Relaxed structures: Sr4Ti4O11

In Sr4Ti4O11, one O atom in 22 (site 1 of 5) was replaced by N or P. All runs used one cell of 38 atoms, in which the atoms and the lattice relaxed.

N substituting for O (site 1 of 5) in Sr4Ti4O11 (Pmm2), 1 in 22, spin-polarized, relaxed in r2SCAN:
{"group": "Fmm2", "cell": {"a": 11.078, "b": 15.65, "c": 11.084}, "sites": [["N", "4a", 0, 0, 0.7437], ["O", "4a", 0, 0, 0.243], ["O", "8c", 0, 0.2475, 0.2581], ["O", "8d", 0.2499, 0, 0.5096], ["O", "16e", 0.1266, 0.1322, 0.1227], ["O", "16e", 0.1271, 0.1247, 0.3764], ["O", "16e", 0.1271, 0.1357, 0.622], ["O", "16e", 0.1279, 0.1284, 0.8771], ["Sr", "4a", 0, 0, 0.4959], ["Sr", "4a", 0, 0, 0], ["Sr", "8b", 0.25, 0.25, 0.2493], ["Sr", "8c", 0, 0.2497, 0.9983], ["Sr", "8d", 0.2479, 0, 0.2502], ["Ti", "8c", 0, 0.1219, 0.7479], ["Ti", "8c", 0, 0.1288, 0.2486], ["Ti", "16e", 0.2499, 0.121, 0.4997]]}

N substituting for O (site 1 of 5) in Sr4Ti4O11 (Pmm2), 1 in 22, spin-polarized, relaxed in PBEsol:
{"group": "Fmm2", "cell": {"a": 11.023, "b": 15.566, "c": 11.034}, "sites": [["N", "4a", 0, 0, 0.7404], ["O", "4a", 0, 0, 0.2386], ["O", "8c", 0, 0.2477, 0.2624], ["O", "8d", 0.2498, 0, 0.0143], ["O", "16e", 0.1266, 0.1346, 0.1224], ["O", "16e", 0.127, 0.1379, 0.6215], ["O", "16e", 0.1272, 0.1226, 0.3761], ["O", "16e", 0.128, 0.1266, 0.8766], ["Sr", "4a", 0, 0, 0.4959], ["Sr", "4a", 0, 0, 0.9981], ["Sr", "8b", 0.25, 0.25, 0.2488], ["Sr", "8c", 0, 0.2495, 0.9975], ["Sr", "8d", 0.2488, 0, 0.251], ["Ti", "8c", 0, 0.1225, 0.7473], ["Ti", "8c", 0, 0.1284, 0.2482], ["Ti", "16e", 0.2498, 0.1209, 0.5]]}

P substituting for O (site 1 of 5) in Sr4Ti4O11 (Pmm2), 1 in 22, spin-polarized, relaxed in r2SCAN:
{"group": "Fmm2", "cell": {"a": 11.09, "b": 16.5, "c": 11.103}, "sites": [["O", "4a", 0, 0, 0.25], ["O", "8c", 0, 0.2386, 0.2499], ["O", "8d", 0.25, 0, 0.4999], ["O", "16e", 0.1262, 0.12, 0.1238], ["O", "16e", 0.1262, 0.12, 0.3761], ["O", "16e", 0.1353, 0.1537, 0.8856], ["O", "16e", 0.1353, 0.1537, 0.6144], ["P", "4a", 0, 0, 0.75], ["Sr", "4a", 0, 0, 0.0188], ["Sr", "4a", 0, 0, 0.4811], ["Sr", "8b", 0.25, 0.25, 0.25], ["Sr", "8c", 0, 0.2499, 0.4999], ["Sr", "8d", 0.2317, 0, 0.2499], ["Ti", "8c", 0, 0.1245, 0.2499], ["Ti", "8c", 0, 0.1432, 0.75], ["Ti", "16e", 0.25, 0.1156, 0.5]]}

P substituting for O (site 1 of 5) in Sr4Ti4O11 (Pmm2), 1 in 22, spin-polarized, relaxed in PBEsol (doubtful):
{"group": "Fmm2", "cell": {"a": 11.035, "b": 16.343, "c": 11.035}, "sites": [["O", "4a", 0, 0, 0.746], ["O", "8c", 0, 0.2401, 0.7459], ["O", "8d", 0.25, 0, 0.9959], ["O", "16e", 0.1262, 0.1213, 0.8721], ["O", "16e", 0.1262, 0.1212, 0.6197], ["O", "16e", 0.1331, 0.1514, 0.379], ["O", "16e", 0.1331, 0.1514, 0.1128], ["P", "4a", 0, 0, 0.2459], ["Sr", "4a", 0, 0, 0.513], ["Sr", "4a", 0, 0, 0.9788], ["Sr", "8b", 0.25, 0.25, 0.2459], ["Sr", "8c", 0, 0.25, 0.9959], ["Sr", "8d", 0.2329, 0, 0.7459], ["Ti", "8c", 0, 0.1233, 0.7459], ["Ti", "8c", 0, 0.1443, 0.2459], ["Ti", "16e", 0.25, 0.1164, 0.4959]]}
